Relaxed structures: InS

In InS, one In atom in 16 was replaced by Sc, Re or Ir. All runs used one cell of 32 atoms, in which the atoms and the lattice relaxed.

Sc substituting for In in InS (Pnnm), 1 in 16, relaxed in PBEsol:
32
Lattice="-8.0382 0.0116 0 4.0191 -0.0058 7.9081 -0.0128 11.1341 0" pbc="T T T"
In -3.815 1.325 0
Sc -8.02 1.805 0
S -3.959 3.85 0
S -8.019 4.231 0
S -4.011 7.188 0
S -0.062 7.366 0
In -4.255 9.7 0
In -0.219 9.94 0
S -6.161 1.701 1.795
S -1.864 1.68 1.863
In -6.381 6.911 1.926
In -5.695 4.201 1.953
In -1.706 4.224 2.008
In -2.305 6.934 2.009
S -5.979 9.419 1.995
S -2.077 9.439 2.089
In 0.187 1.306 3.757
S -3.986 3.821 3.913
S -0.025 7.138 3.908
In -4.197 9.677 3.871
S 0.033 3.816 3.995
S -4.044 7.144 4
In -0.177 9.671 4.037
In -3.832 1.312 4.151
S 1.942 9.433 5.819
In 2.313 4.218 5.9
In 1.714 6.928 5.899
S -1.96 9.413 5.913
S 2.155 1.675 6.045
In -1.676 4.195 5.955
In -2.362 6.905 5.982
S -2.142 1.695 6.113

Re substituting for In in InS (Pnnm), 1 in 16, spin-polarized, relaxed in PBEsol:
32
Lattice="-7.85 0.0034 0 3.925 -0.0017 7.8468 -0.0035 11.2935 0" pbc="T T T"
In -3.93 1.377 0
Re -0.001 1.642 0
S -3.922 3.921 0
S -7.85 3.965 0
S -3.933 7.313 0
S -0.002 7.547 0
In -3.917 9.839 0
In -7.846 10.184 0
S -6.137 1.691 1.666
S -1.714 1.683 1.665
In -5.856 4.261 1.948
In -1.97 4.256 1.95
In -5.937 7.073 1.947
In -1.955 7.067 1.958
S -5.834 9.627 2.019
S -2.019 9.623 2.015
In -0.004 1.31 3.673
S -3.925 3.804 3.828
S -0.005 7.275 3.882
In -3.924 9.807 3.856
S 0 3.802 4.019
S -3.93 7.277 3.964
In 0.001 9.805 3.99
In -3.929 1.311 4.173
S -1.909 9.625 5.828
S 1.906 9.621 5.832
In -1.931 4.26 5.899
In 1.955 4.254 5.897
In -2.012 7.071 5.899
In 1.97 7.065 5.889
S -2.212 1.69 6.18
S 2.211 1.682 6.182

Ir substituting for In in InS (Pnnm), 1 in 16, relaxed in PBEsol:
32
Lattice="-7.9072 0.0114 0 3.9536 -0.0057 7.9374 -0.02 11.1062 0" pbc="T T T"
In -3.893 1.342 0
Ir -7.903 1.607 0
S -7.873 3.944 0
S -3.895 3.879 0
S -3.94 7.176 0
S -0.042 7.391 0
In -4.08 9.681 0
In -0.117 10.016 0
S -6.202 1.681 1.656
S -1.689 1.675 1.674
In -5.723 4.193 1.888
In -1.744 4.212 2.017
In -6.21 6.931 1.969
In -2.178 6.948 1.988
S -5.912 9.442 1.988
S -1.996 9.46 2.056
In 0.045 1.287 3.633
S -3.95 3.748 3.804
In -4.06 9.675 3.812
S -3.973 7.165 3.972
S -0.019 7.159 3.966
S 0.004 3.742 4.133
In -0.107 9.669 4.126
In -3.909 1.293 4.304
In 2.21 4.206 5.921
In 1.775 6.943 5.949
S -1.959 9.437 5.949
S 1.957 9.454 5.881
In -1.769 4.187 6.05
In -2.256 6.925 5.968
S -2.249 1.676 6.281
S 2.265 1.669 6.263
